Relaxed structures: WSe2

A second layer was laid on a sheet of WSe2, in different stackings. The atoms and the in-plane lattice relaxed, and the threefold axis kept the layers from sliding.

A sheet of WSe2, two layers, parallel, Se over a hollow, relaxed in rev-vdW-DF2 (Quantum ESPRESSO):
6
Lattice="3.3014 0 0 -1.6507 2.8591 0 0 0 22.6984" pbc="T T F"
Se 0 0 6.371
W 1.651 0.953 8.054
Se 0 0 9.738
Se 0 1.906 12.96
W 0 0 14.645
Se 0 1.906 16.328
